Relaxed structures: Pt5Se8Te2

In Pt5Se8Te2, one Se atom in 32 (site 2 of 8) was replaced by P, Cl or I. All runs used one cell of 60 atoms, in which the atoms and the lattice relaxed.

Pt5Se8Te2 (P3m1), relaxed in r2SCAN+D3(BJ):
{"group": "P3m1", "cell": {"a": 3.803, "c": 25.618}, "sites": [["Pt", "1b", "1/3", "2/3", 0.1937], ["Pt", "1b", "1/3", "2/3", 0.4017], ["Pt", "1b", "1/3", "2/3", 0.5957], ["Pt", "1b", "1/3", "2/3", 0.8057], ["Pt", "1b", "1/3", "2/3", 0.9996], ["Se", "1a", 0, 0, 0.1427], ["Se", "1a", 0, 0, 0.3526], ["Se", "1a", 0, 0, 0.5446], ["Se", "1a", 0, 0, 0.7566], ["Se", "1a", 0, 0, 0.9505], ["Se", "1c", "2/3", "1/3", 0.0488], ["Se", "1c", "2/3", "1/3", 0.4512], ["Se", "1c", "2/3", "1/3", 0.8552], ["Te", "1c", "2/3", "1/3", 0.2497], ["Te", "1c", "2/3", "1/3", 0.6518]]}

Pt5Se8Te2 (P3m1), relaxed in HSE06+D3(BJ):
{"group": "P3m1", "cell": {"a": 3.78, "c": 23.937}, "sites": [["Pt", "1a", 0, 0, 0.001], ["Pt", "1a", 0, 0, 0.1955], ["Pt", "1a", 0, 0, 0.4034], ["Pt", "1a", 0, 0, 0.5984], ["Pt", "1a", 0, 0, 0.8057], ["Se", "1b", "1/3", "2/3", 0.1436], ["Se", "1b", "1/3", "2/3", 0.5465], ["Se", "1b", "1/3", "2/3", 0.9495], ["Se", "1c", "2/3", "1/3", 0.0525], ["Se", "1c", "2/3", "1/3", 0.2469], ["Se", "1c", "2/3", "1/3", 0.4568], ["Se", "1c", "2/3", "1/3", 0.6497], ["Se", "1c", "2/3", "1/3", 0.8591], ["Te", "1b", "1/3", "2/3", 0.3444], ["Te", "1b", "1/3", "2/3", 0.7469]]}

P substituting for Se (site 2 of 8) in Pt5Se8Te2 (P3m1), 1 in 32, relaxed in r2SCAN+D3(BJ):
{"group": "P3m1", "cell": {"a": 7.598, "c": 25.615}, "sites": [["P", "1a", 0, 0, 0.0447], ["Pt", "1b", "1/3", "2/3", 0.0012], ["Pt", "1b", "1/3", "2/3", 0.1897], ["Pt", "1b", "1/3", "2/3", 0.4011], ["Pt", "1b", "1/3", "2/3", 0.5967], ["Pt", "1b", "1/3", "2/3", 0.8075], ["Pt", "3d", 0.3278, 0.1639, 0.0018], ["Pt", "3d", 0.3329, 0.1665, 0.1906], ["Pt", "3d", 0.3331, 0.1666, 0.4011], ["Pt", "3d", 0.3333, 0.1667, 0.8076], ["Pt", "3d", 0.3335, 0.1667, 0.5967], ["Se", "1a", 0, 0, 0.4505], ["Se", "1a", 0, 0, 0.8569], ["Se", "1c", "2/3", "1/3", 0.14], ["Se", "1c", "2/3", "1/3", 0.3518], ["Se", "1c", "2/3", "1/3", 0.5454], ["Se", "1c", "2/3", "1/3", 0.7584], ["Se", "1c", "2/3", "1/3", 0.9496], ["Se", "3d", 0.1647, 0.3295, 0.139], ["Se", "3d", 0.1654, 0.3308, 0.9529], ["Se", "3d", 0.1665, 0.333, 0.7584], ["Se", "3d", 0.1666, 0.3333, 0.5455], ["Se", "3d", 0.1667, 0.3334, 0.3519], ["Se", "3d", 0.5, 0, 0.4505], ["Se", "3d", 0.5002, 0.0005, 0.8571], ["Se", "3d", 0.5003, 0.0005, 0.0498], ["Te", "1a", 0, 0, 0.2467], ["Te", "1a", 0, 0, 0.6527], ["Te", "3d", 0.0001, 0.5001, 0.6528], ["Te", "3d", 0.0013, 0.5006, 0.2464]]}

P substituting for Se (site 2 of 8) in Pt5Se8Te2 (P3m1), 1 in 32, relaxed in rVV10:
{"group": "P3m1", "cell": {"a": 7.778, "c": 25.761}, "sites": [["P", "1a", 0, 0, 0.0435], ["Pt", "1b", "1/3", "2/3", 0.0003], ["Pt", "1b", "1/3", "2/3", 0.1916], ["Pt", "1b", "1/3", "2/3", 0.4015], ["Pt", "1b", "1/3", "2/3", 0.597], ["Pt", "1b", "1/3", "2/3", 0.8061], ["Pt", "3d", 0.327, 0.1635, 0.0008], ["Pt", "3d", 0.3329, 0.1664, 0.1925], ["Pt", "3d", 0.3331, 0.1666, 0.4014], ["Pt", "3d", 0.3334, 0.1667, 0.8061], ["Pt", "3d", 0.3335, 0.1667, 0.597], ["Se", "1a", 0, 0, 0.4518], ["Se", "1a", 0, 0, 0.8562], ["Se", "1c", "2/3", "1/3", 0.1408], ["Se", "1c", "2/3", "1/3", 0.3515], ["Se", "1c", "2/3", "1/3", 0.5449], ["Se", "1c", "2/3", "1/3", 0.7561], ["Se", "1c", "2/3", "1/3", 0.9482], ["Se", "3d", 0.165, 0.33, 0.14], ["Se", "3d", 0.1656, 0.3312, 0.951], ["Se", "3d", 0.1666, 0.3333, 0.7562], ["Se", "3d", 0.1667, 0.3333, 0.5451], ["Se", "3d", 0.1667, 0.3334, 0.3515], ["Se", "3d", 0.5, 0, 0.4518], ["Se", "3d", 0.5003, 0.0006, 0.0497], ["Se", "3d", 0.5004, 0.0009, 0.8565], ["Te", "1a", 0, 0, 0.2493], ["Te", "1a", 0, 0, 0.6538], ["Te", "3d", 0.0001, 0.5001, 0.6539], ["Te", "3d", 0.001, 0.5005, 0.249]]}

P substituting for Se (site 2 of 8) in Pt5Se8Te2 (P3m1), 1 in 32, relaxed in HSE06+D3(BJ):
{"group": "P3m1", "cell": {"a": 7.552, "c": 23.86}, "sites": [["P", "1a", 0, 0, 0.0475], ["Pt", "1b", "1/3", "2/3", 0.0002], ["Pt", "1b", "1/3", "2/3", 0.1916], ["Pt", "1b", "1/3", "2/3", 0.4008], ["Pt", "1b", "1/3", "2/3", 0.5972], ["Pt", "1b", "1/3", "2/3", 0.8056], ["Pt", "3d", 0.3285, 0.1642, 0.0008], ["Pt", "3d", 0.3329, 0.1665, 0.1927], ["Pt", "3d", 0.3333, 0.1666, 0.4008], ["Pt", "3d", 0.3334, 0.1667, 0.8056], ["Pt", "3d", 0.3334, 0.1667, 0.5972], ["Se", "1a", 0, 0, 0.4528], ["Se", "1a", 0, 0, 0.8575], ["Se", "1c", "2/3", "1/3", 0.1396], ["Se", "1c", "2/3", "1/3", 0.3491], ["Se", "1c", "2/3", "1/3", 0.5435], ["Se", "1c", "2/3", "1/3", 0.7541], ["Se", "1c", "2/3", "1/3", 0.9464], ["Se", "3d", 0.1644, 0.3288, 0.1384], ["Se", "3d", 0.1653, 0.3306, 0.9498], ["Se", "3d", 0.1666, 0.3332, 0.7542], ["Se", "3d", 0.1666, 0.3332, 0.5436], ["Se", "3d", 0.1667, 0.3335, 0.3493], ["Se", "3d", 0.5001, 0.0001, 0.4529], ["Se", "3d", 0.5003, 0.0006, 0.0514], ["Se", "3d", 0.5005, 0.0009, 0.858], ["Te", "1a", 0, 0, 0.2516], ["Te", "1a", 0, 0, 0.6563], ["Te", "3d", 0.0001, 0.5001, 0.6563], ["Te", "3d", 0.0013, 0.5007, 0.2513]]}

Cl substituting for Se (site 2 of 8) in Pt5Se8Te2 (P3m1), 1 in 32, relaxed in r2SCAN+D3(BJ):
{"group": "P3m1", "cell": {"a": 7.604, "c": 25.751}, "sites": [["Cl", "1a", 0, 0, 0.047], ["Pt", "1b", "1/3", "2/3", 0.1956], ["Pt", "1b", "1/3", "2/3", 0.4029], ["Pt", "1b", "1/3", "2/3", 0.5961], ["Pt", "1b", "1/3", "2/3", 0.8058], ["Pt", "1b", "1/3", "2/3", 0.9979], ["Pt", "3d", 0.3331, 0.1665, 0.8049], ["Pt", "3d", 0.3333, 0.1666, 0.5962], ["Pt", "3d", 0.3334, 0.1667, 0.4029], ["Pt", "3d", 0.3337, 0.1669, 0.1947], ["Pt", "3d", 0.3407, 0.1703, 0.9965], ["Se", "1a", 0, 0, 0.4521], ["Se", "1a", 0, 0, 0.854], ["Se", "1c", "2/3", "1/3", 0.1439], ["Se", "1c", "2/3", "1/3", 0.3542], ["Se", "1c", "2/3", "1/3", 0.5455], ["Se", "1c", "2/3", "1/3", 0.7558], ["Se", "1c", "2/3", "1/3", 0.9489], ["Se", "3d", 0.1666, 0.3332, 0.5454], ["Se", "3d", 0.1667, 0.3334, 0.3541], ["Se", "3d", 0.1671, 0.3341, 0.9485], ["Se", "3d", 0.1675, 0.335, 0.7564], ["Se", "3d", 0.168, 0.336, 0.1439], ["Se", "3d", 0.5, 0.0001, 0.4521], ["Se", "3d", 0.5006, 0.0012, 0.0467], ["Se", "3d", 0.5014, 0.0028, 0.8545], ["Te", "1a", 0, 0, 0.25], ["Te", "1a", 0, 0, 0.6522], ["Te", "3d", 0.0001, 0.5001, 0.652], ["Te", "3d", 0.5005, 0.001, 0.2506]]}

Cl substituting for Se (site 2 of 8) in Pt5Se8Te2 (P3m1), 1 in 32, relaxed in rVV10:
{"group": "P3m1", "cell": {"a": 7.785, "c": 25.824}, "sites": [["Cl", "1a", 0, 0, 0.0497], ["Pt", "1b", "1/3", "2/3", 0.1951], ["Pt", "1b", "1/3", "2/3", 0.4023], ["Pt", "1b", "1/3", "2/3", 0.5967], ["Pt", "1b", "1/3", "2/3", 0.8054], ["Pt", "1b", "1/3", "2/3", 0.9985], ["Pt", "3d", 0.3332, 0.1666, 0.8047], ["Pt", "3d", 0.3332, 0.1666, 0.5967], ["Pt", "3d", 0.3334, 0.1667, 0.4023], ["Pt", "3d", 0.3336, 0.1668, 0.1942], ["Pt", "3d", 0.3393, 0.1697, 0.9972], ["Se", "1a", 0, 0, 0.4524], ["Se", "1a", 0, 0, 0.8549], ["Se", "1c", "2/3", "1/3", 0.1426], ["Se", "1c", "2/3", "1/3", 0.3525], ["Se", "1c", "2/3", "1/3", 0.545], ["Se", "1c", "2/3", "1/3", 0.7547], ["Se", "1c", "2/3", "1/3", 0.949], ["Se", "3d", 0.1666, 0.3331, 0.5449], ["Se", "3d", 0.1666, 0.3333, 0.9483], ["Se", "3d", 0.1667, 0.3334, 0.3525], ["Se", "3d", 0.1672, 0.3343, 0.7553], ["Se", "3d", 0.1682, 0.3364, 0.1426], ["Se", "3d", 0.5001, 0.0002, 0.4524], ["Se", "3d", 0.5003, 0.0006, 0.0481], ["Se", "3d", 0.5014, 0.0028, 0.8553], ["Te", "1a", 0, 0, 0.2504], ["Te", "1a", 0, 0, 0.6536], ["Te", "3d", 0.0001, 0.5, 0.6534], ["Te", "3d", 0.5004, 0.0009, 0.2511]]}

Cl substituting for Se (site 2 of 8) in Pt5Se8Te2 (P3m1), 1 in 32, relaxed in HSE06+D3(BJ):
{"group": "P3m1", "cell": {"a": 7.563, "c": 23.977}, "sites": [["Cl", "1a", 0, 0, 0.0489], ["Pt", "1b", "1/3", "2/3", 0.1959], ["Pt", "1b", "1/3", "2/3", 0.402], ["Pt", "1b", "1/3", "2/3", 0.5967], ["Pt", "1b", "1/3", "2/3", 0.8047], ["Pt", "1b", "1/3", "2/3", 0.9982], ["Pt", "3d", 0.3332, 0.1666, 0.5967], ["Pt", "3d", 0.3333, 0.1667, 0.4021], ["Pt", "3d", 0.3333, 0.1667, 0.8039], ["Pt", "3d", 0.3338, 0.1669, 0.1951], ["Pt", "3d", 0.3389, 0.1695, 0.9971], ["Se", "1a", 0, 0, 0.4538], ["Se", "1a", 0, 0, 0.8557], ["Se", "1c", "2/3", "1/3", 0.1419], ["Se", "1c", "2/3", "1/3", 0.3511], ["Se", "1c", "2/3", "1/3", 0.5437], ["Se", "1c", "2/3", "1/3", 0.7525], ["Se", "1c", "2/3", "1/3", 0.9465], ["Se", "3d", 0.0001, 0.5001, 0.4538], ["Se", "3d", 0.1666, 0.3333, 0.5435], ["Se", "3d", 0.1667, 0.3334, 0.3508], ["Se", "3d", 0.167, 0.3339, 0.9466], ["Se", "3d", 0.1671, 0.3343, 0.7531], ["Se", "3d", 0.168, 0.336, 0.1419], ["Se", "3d", 0.5006, 0.0013, 0.0494], ["Se", "3d", 0.5017, 0.0034, 0.8562], ["Te", "1a", 0, 0, 0.2534], ["Te", "1a", 0, 0, 0.6557], ["Te", "3d", 0.0001, 0.5001, 0.6555], ["Te", "3d", 0.5002, 0.0004, 0.254]]}

I substituting for Se (site 2 of 8) in Pt5Se8Te2 (P3m1), 1 in 32, relaxed in r2SCAN+D3(BJ):
{"group": "P3m1", "cell": {"a": 7.616, "c": 25.9}, "sites": [["I", "1a", 0, 0, 0.0535], ["Pt", "1b", "1/3", "2/3", 0.1996], ["Pt", "1b", "1/3", "2/3", 0.4047], ["Pt", "1b", "1/3", "2/3", 0.596], ["Pt", "1b", "1/3", "2/3", 0.8031], ["Pt", "1b", "1/3", "2/3", 0.9943], ["Pt", "3d", 0.3331, 0.1666, 0.8025], ["Pt", "3d", 0.3333, 0.1666, 0.4047], ["Pt", "3d", 0.3333, 0.1667, 0.5961], ["Pt", "3d", 0.3341, 0.1671, 0.1981], ["Pt", "3d", 0.3398, 0.1699, 0.9933], ["Se", "1a", 0, 0, 0.4535], ["Se", "1a", 0, 0, 0.8513], ["Se", "1c", "2/3", "1/3", 0.1472], ["Se", "1c", "2/3", "1/3", 0.3562], ["Se", "1c", "2/3", "1/3", 0.5458], ["Se", "1c", "2/3", "1/3", 0.7539], ["Se", "1c", "2/3", "1/3", 0.944], ["Se", "3d", 0.1665, 0.333, 0.5457], ["Se", "3d", 0.1667, 0.3334, 0.3562], ["Se", "3d", 0.1671, 0.3343, 0.7543], ["Se", "3d", 0.1671, 0.3343, 0.9452], ["Se", "3d", 0.1689, 0.3379, 0.148], ["Se", "3d", 0.5001, 0.0001, 0.4535], ["Se", "3d", 0.5006, 0.0012, 0.0429], ["Se", "3d", 0.5008, 0.0017, 0.8516], ["Te", "1a", 0, 0, 0.2531], ["Te", "1a", 0, 0, 0.6516], ["Te", "3d", 0.0002, 0.5001, 0.6514], ["Te", "3d", 0.5008, 0.0017, 0.2539]]}

I substituting for Se (site 2 of 8) in Pt5Se8Te2 (P3m1), 1 in 32, relaxed in rVV10:
{"group": "P3m1", "cell": {"a": 7.799, "c": 25.949}, "sites": [["I", "1a", 0, 0, 0.055], ["Pt", "1b", "1/3", "2/3", 0.1986], ["Pt", "1b", "1/3", "2/3", 0.4035], ["Pt", "1b", "1/3", "2/3", 0.5965], ["Pt", "1b", "1/3", "2/3", 0.8031], ["Pt", "1b", "1/3", "2/3", 0.9961], ["Pt", "3d", 0.333, 0.1665, 0.8028], ["Pt", "3d", 0.3333, 0.1666, 0.4035], ["Pt", "3d", 0.3333, 0.1666, 0.5966], ["Pt", "3d", 0.3342, 0.1671, 0.1969], ["Pt", "3d", 0.3403, 0.1701, 0.9948], ["Se", "1a", 0, 0, 0.4535], ["Se", "1a", 0, 0, 0.8526], ["Se", "1c", "2/3", "1/3", 0.145], ["Se", "1c", "2/3", "1/3", 0.3541], ["Se", "1c", "2/3", "1/3", 0.5452], ["Se", "1c", "2/3", "1/3", 0.7532], ["Se", "1c", "2/3", "1/3", 0.9447], ["Se", "3d", 0.1665, 0.3331, 0.5451], ["Se", "3d", 0.1666, 0.3333, 0.3541], ["Se", "3d", 0.167, 0.334, 0.7535], ["Se", "3d", 0.1674, 0.3347, 0.9457], ["Se", "3d", 0.1693, 0.3387, 0.1462], ["Se", "3d", 0.5001, 0.0002, 0.4534], ["Se", "3d", 0.5005, 0.001, 0.0456], ["Se", "3d", 0.5006, 0.0011, 0.8528], ["Te", "1a", 0, 0, 0.2529], ["Te", "1a", 0, 0, 0.6529], ["Te", "3d", 0, 0.5, 0.6528], ["Te", "3d", 0.5009, 0.0019, 0.2539]]}

I substituting for Se (site 2 of 8) in Pt5Se8Te2 (P3m1), 1 in 32, relaxed in HSE06+D3(BJ):
{"group": "P3m1", "cell": {"a": 7.577, "c": 24.068}, "sites": [["I", "1a", 0, 0, 0.0557], ["Pt", "1b", "1/3", "2/3", 0.1989], ["Pt", "1b", "1/3", "2/3", 0.403], ["Pt", "1b", "1/3", "2/3", 0.5966], ["Pt", "1b", "1/3", "2/3", 0.8026], ["Pt", "1b", "1/3", "2/3", 0.9964], ["Pt", "3d", 0.3331, 0.1665, 0.8025], ["Pt", "3d", 0.3331, 0.1666, 0.4031], ["Pt", "3d", 0.3334, 0.1667, 0.5966], ["Pt", "3d", 0.3343, 0.1671, 0.1968], ["Pt", "3d", 0.3396, 0.1698, 0.9951], ["Se", "1a", 0, 0, 0.4547], ["Se", "1a", 0, 0, 0.8539], ["Se", "1c", "2/3", "1/3", 0.1434], ["Se", "1c", "2/3", "1/3", 0.3524], ["Se", "1c", "2/3", "1/3", 0.5438], ["Se", "1c", "2/3", "1/3", 0.7516], ["Se", "1c", "2/3", "1/3", 0.9431], ["Se", "3d", 0, 0.5, 0.4545], ["Se", "3d", 0.1666, 0.3332, 0.3522], ["Se", "3d", 0.1666, 0.3332, 0.5437], ["Se", "3d", 0.1669, 0.3337, 0.7516], ["Se", "3d", 0.1675, 0.335, 0.9443], ["Se", "3d", 0.1697, 0.3394, 0.1447], ["Se", "3d", 0.5004, 0.0008, 0.8541], ["Se", "3d", 0.5005, 0.001, 0.0475], ["Te", "1a", 0, 0, 0.2551], ["Te", "1a", 0, 0, 0.6551], ["Te", "3d", 0.0001, 0.5, 0.655], ["Te", "3d", 0.501, 0.002, 0.2561]]}
